Relaxed structures: Au3In

Films of Au3In with (100) faces were cut to different thicknesses. Each has the bulk's composition, and bare surfaces. The in-plane lattice was held at the bulk's, and all atoms relaxed.

Au3In (Pmmn), relaxed in LDA (GPAW):
{"group": "Pmmn", "origin": 2, "cell": {"a": 4.678, "b": 5.87, "c": 5.115}, "sites": [["Au", "2b", 0.25, 0.75, 0.3372], ["Au", "4e", 0.25, 0.5015, 0.834], ["In", "2a", 0.25, 0.25, 0.3301]]}

The (100) surface of Au3In (Pmmn), 4.7 Å film, relaxed in LDA (GPAW):
8
Lattice="5.8698 0 0 0 5.1148 0 0 0 15.3443" pbc="T T F"
Au 1.433 4.253 6.447
Au 4.436 4.253 6.447
Au 0 1.716 6.518
In 2.935 1.661 6.451
Au 2.935 3.399 8.826
Au 1.502 0.861 8.897
Au 4.368 0.861 8.897
In 0 3.453 8.893

The (100) surface of Au3In (Pmmn), 7.0 Å film, relaxed in LDA (GPAW):
12
Lattice="5.8698 0 0 0 5.1148 0 0 0 17.6885" pbc="T T F"
In 2.935 1.694 6.353
Au 0 1.72 6.453
Au 1.438 4.258 6.489
Au 4.432 4.258 6.489
Au 1.501 0.882 8.844
Au 4.369 0.882 8.844
In 0 3.419 8.844
Au 2.935 3.402 8.844
Au 0 1.72 11.235
Au 1.438 4.258 11.199
Au 4.432 4.258 11.199
In 2.935 1.694 11.335

The (100) surface of Au3In (Pmmn), 9.4 Å film, relaxed in LDA (GPAW):
16
Lattice="5.8698 0 0 0 5.1148 0 0 0 20.0328" pbc="T T F"
In 2.935 1.727 6.304
Au 0 1.735 6.491
Au 1.457 4.284 6.482
Au 4.413 4.284 6.482
Au 1.497 0.853 8.849
Au 4.373 0.853 8.849
In 0 3.421 8.807
Au 2.935 3.36 8.831
In 2.935 1.694 11.226
Au 0 1.755 11.202
Au 1.438 4.262 11.183
Au 4.431 4.262 11.183
Au 2.935 3.38 13.542
Au 1.478 0.83 13.55
Au 4.392 0.83 13.55
In 0 3.388 13.728
